Relaxed structures: WMo

Films of WMo with (100) faces were cut to different thicknesses. Each has the bulk's composition, and bare surfaces. The in-plane lattice was held at the bulk's, and all atoms relaxed.

The (100) surface of WMo (Cmmm), 4.7 Å film, relaxed in PBEsol (VASP):
6
Lattice="4.4333 0 0 0 4.4586 0 0 0 16.1455" pbc="T T F"
Mo 2.217 0 6.592
W 0 2.229 6.663
W 0 0 8.073
Mo 2.217 2.229 8.073
W 0 2.229 9.482
Mo 2.217 0 9.553

The (100) surface of WMo (Cmmm), 6.3 Å film, relaxed in PBEsol (VASP):
8
Lattice="4.4333 0 0 0 4.4586 0 0 0 17.7183" pbc="T T F"
Mo 2.217 0 6.656
W 0 2.229 6.671
W 0 0 8.01
Mo 2.217 2.229 7.998
Mo 2.217 0 9.72
W 0 2.229 9.709
W 0 0 11.048
Mo 2.217 2.229 11.063

The (100) surface of WMo (Cmmm), 7.9 Å film, relaxed in PBEsol (VASP):
10
Lattice="4.4333 0 0 0 4.4586 0 0 0 19.291" pbc="T T F"
Mo 2.217 0 6.636
W 0 2.229 6.668
Mo 2.217 2.229 8.041
W 0 0 8.055
Mo 2.217 0 9.646
W 0 2.229 9.646
W 0 0 11.236
Mo 2.217 2.229 11.25
W 0 2.229 12.623
Mo 2.217 0 12.655

The (100) surface of WMo (Cmmm), 9.4 Å film, relaxed in PBEsol (VASP):
12
Lattice="4.4333 0 0 0 4.4586 0 0 0 20.8638" pbc="T T F"
Mo 2.217 0 6.645
W 0 2.229 6.67
W 0 0 8.049
Mo 2.217 2.229 8.037
Mo 2.217 0 9.67
W 0 2.229 9.66
W 0 0 11.204
Mo 2.217 2.229 11.193
Mo 2.217 0 12.827
W 0 2.229 12.815
W 0 0 14.194
Mo 2.217 2.229 14.219
